Relaxed structures: Pd3Sn

In Pd3Sn, one Sn atom in 8 was replaced by Si, Cr or Ru. All runs used one cell of 32 atoms, in which the atoms and the lattice relaxed.

Si substituting for Sn in Pd3Sn (Pm-3m), 1 in 8, relaxed in r2SCAN:
{"group": "Pm-3m", "cell": {"a": 7.967}, "sites": [["Pd", "12i", 0, 0.2448, 0.2448], ["Pd", "12j", 0.2487, 0.2487, 0.5], ["Si", "1a", 0, 0, 0], ["Sn", "1b", 0.5, 0.5, 0.5], ["Sn", "3c", 0, 0.5, 0.5], ["Sn", "3d", 0, 0, 0.5]]}

Si substituting for Sn in Pd3Sn (Pm-3m), 1 in 8, relaxed in PBEsol:
{"group": "Pm-3m", "cell": {"a": 7.913}, "sites": [["Pd", "12i", 0, 0.2449, 0.2449], ["Pd", "12j", 0.2487, 0.2487, 0.5], ["Si", "1a", 0, 0, 0], ["Sn", "1b", 0.5, 0.5, 0.5], ["Sn", "3c", 0, 0.5, 0.5], ["Sn", "3d", 0, 0, 0.5]]}

Si substituting for Sn in Pd3Sn (Pm-3m), 1 in 8, relaxed in r2SCAN+rVV10:
{"group": "Pm-3m", "cell": {"a": 7.932}, "sites": [["Pd", "12i", 0, 0.245, 0.245], ["Pd", "12j", 0.2488, 0.2488, 0.5], ["Si", "1a", 0, 0, 0], ["Sn", "1b", 0.5, 0.5, 0.5], ["Sn", "3c", 0, 0.5, 0.5], ["Sn", "3d", 0, 0, 0.5]]}

Cr substituting for Sn in Pd3Sn (Pm-3m), 1 in 8, spin-polarized, relaxed in r2SCAN:
{"group": "Pm-3m", "cell": {"a": 7.98}, "sites": [["Cr", "1a", 0, 0, 0], ["Pd", "12i", 0, 0.2482, 0.2482], ["Pd", "12j", 0.2497, 0.2497, 0.5], ["Sn", "1b", 0.5, 0.5, 0.5], ["Sn", "3c", 0, 0.5, 0.5], ["Sn", "3d", 0, 0, 0.5]]}

Cr substituting for Sn in Pd3Sn (Pm-3m), 1 in 8, spin-polarized, relaxed in PBEsol:
{"group": "Pm-3m", "cell": {"a": 7.919}, "sites": [["Cr", "1a", 0, 0, 0], ["Pd", "12i", 0, 0.2471, 0.2471], ["Pd", "12j", 0.2494, 0.2494, 0.5], ["Sn", "1b", 0.5, 0.5, 0.5], ["Sn", "3c", 0, 0.5, 0.5], ["Sn", "3d", 0, 0, 0.5]]}

Cr substituting for Sn in Pd3Sn (Pm-3m), 1 in 8, spin-polarized, relaxed in r2SCAN+rVV10:
{"group": "Pm-3m", "cell": {"a": 7.943}, "sites": [["Cr", "1a", 0, 0, 0], ["Pd", "12i", 0, 0.2481, 0.2481], ["Pd", "12j", 0.2497, 0.2497, 0.5], ["Sn", "1b", 0.5, 0.5, 0.5], ["Sn", "3c", 0, 0.5, 0.5], ["Sn", "3d", 0, 0, 0.5]]}

Ru substituting for Sn in Pd3Sn (Pm-3m), 1 in 8, spin-polarized, relaxed in r2SCAN:
{"group": "Pm-3m", "cell": {"a": 7.985}, "sites": [["Pd", "12i", 0, 0.2476, 0.2476], ["Pd", "12j", 0.2496, 0.2496, 0.5], ["Ru", "1a", 0, 0, 0], ["Sn", "1b", 0.5, 0.5, 0.5], ["Sn", "3c", 0, 0.5, 0.5], ["Sn", "3d", 0, 0, 0.5]]}

Ru substituting for Sn in Pd3Sn (Pm-3m), 1 in 8, spin-polarized, relaxed in PBEsol:
{"group": "Pm-3m", "cell": {"a": 7.924}, "sites": [["Pd", "12i", 0, 0.2467, 0.2467], ["Pd", "12j", 0.2494, 0.2494, 0.5], ["Ru", "1a", 0, 0, 0], ["Sn", "1b", 0.5, 0.5, 0.5], ["Sn", "3c", 0, 0.5, 0.5], ["Sn", "3d", 0, 0, 0.5]]}

Ru substituting for Sn in Pd3Sn (Pm-3m), 1 in 8, spin-polarized, relaxed in r2SCAN+rVV10:
{"group": "Pm-3m", "cell": {"a": 7.948}, "sites": [["Pd", "12i", 0, 0.2477, 0.2477], ["Pd", "12j", 0.2496, 0.2496, 0.5], ["Ru", "1a", 0, 0, 0], ["Sn", "1b", 0.5, 0.5, 0.5], ["Sn", "3c", 0, 0.5, 0.5], ["Sn", "3d", 0, 0, 0.5]]}
